Relaxed structures: RbKPtH2

In RbKPtH2, every K atom was replaced by Na or Cs. Each began in the structure of RbKPtH2, and the atoms and the lattice relaxed within its symmetry.

RbKPtH2 (R3m), relaxed in PBEsol (VASP):
{"group": "R3m", "cell": {"a": 5.089, "c": 17.397}, "sites": [["H", "3a", 0, 0, 0.0953], ["H", "3a", 0, 0, 0.9045], ["K", "3a", 0, 0, 0.7463], ["Pt", "3a", 0, 0, 0.0004], ["Rb", "3a", 0, 0, 0.2535]]}

RbKPtH2 (R3m), relaxed in LDA (our DFT code):
{"group": "R3m", "cell": {"a": 4.975, "c": 16.976}, "sites": [["H", "3a", 0, 0, 0.0976], ["H", "3a", 0, 0, 0.9031], ["K", "3a", 0, 0, 0.2536], ["Pt", "3a", 0, 0, 0.9998], ["Rb", "3a", 0, 0, 0.7459]]}

RbKPtH2 (R3m), relaxed in r2SCAN+rVV10 (VASP):
{"group": "R3m", "cell": {"a": 5.093, "c": 17.437}, "sites": [["H", "3a", 0, 0, 0.0952], ["H", "3a", 0, 0, 0.905], ["K", "3a", 0, 0, 0.2527], ["Pt", "3a", 0, 0, 0.9994], ["Rb", "3a", 0, 0, 0.7477]]}

RbNaPtH2 (R3m), relaxed in PBEsol (VASP):
{"group": "R3m", "cell": {"a": 4.751, "c": 18.552}, "sites": [["H", "3a", 0, 0, 0.0977], ["H", "3a", 0, 0, 0.9191], ["Na", "3a", 0, 0, 0.7294], ["Pt", "3a", 0, 0, 0.0091], ["Rb", "3a", 0, 0, 0.2447]]}

RbNaPtH2 (R3m), relaxed in LDA (our DFT code):
{"group": "R3m", "cell": {"a": 4.675, "c": 17.774}, "sites": [["H", "3a", 0, 0, 0.0863], ["H", "3a", 0, 0, 0.9007], ["Na", "3a", 0, 0, 0.267], ["Pt", "3a", 0, 0, 0.9924], ["Rb", "3a", 0, 0, 0.7535]]}

CsRbPtH2 (R3m), relaxed in r2SCAN (our DFT code):
{"group": "R3m", "cell": {"a": 5.394, "c": 18.079}, "sites": [["Cs", "3a", 0, 0, 0.7432], ["H", "3a", 0, 0, 0.093], ["H", "3a", 0, 0, 0.9096], ["Pt", "3a", 0, 0, 0.0007], ["Rb", "3a", 0, 0, 0.2536]]}

CsRbPtH2 (R3m), relaxed in PBEsol (VASP):
{"group": "R3m", "cell": {"a": 5.312, "c": 17.81}, "sites": [["Cs", "3a", 0, 0, 0.7419], ["H", "3a", 0, 0, 0.0949], ["H", "3a", 0, 0, 0.9084], ["Pt", "3a", 0, 0, 0.0012], ["Rb", "3a", 0, 0, 0.2537]]}

CsRbPtH2 (R3m), relaxed in LDA (our DFT code):
{"group": "R3m", "cell": {"a": 5.205, "c": 17.34}, "sites": [["Cs", "3a", 0, 0, 0.2594], ["H", "3a", 0, 0, 0.0934], ["H", "3a", 0, 0, 0.9027], ["Pt", "3a", 0, 0, 0.9985], ["Rb", "3a", 0, 0, 0.746]]}

CsRbPtH2 (R3m), relaxed in r2SCAN+rVV10 (VASP):
{"group": "R3m", "cell": {"a": 5.342, "c": 17.908}, "sites": [["Cs", "3a", 0, 0, 0.2559], ["H", "3a", 0, 0, 0.0915], ["H", "3a", 0, 0, 0.9062], ["Pt", "3a", 0, 0, 0.9994], ["Rb", "3a", 0, 0, 0.7471]]}
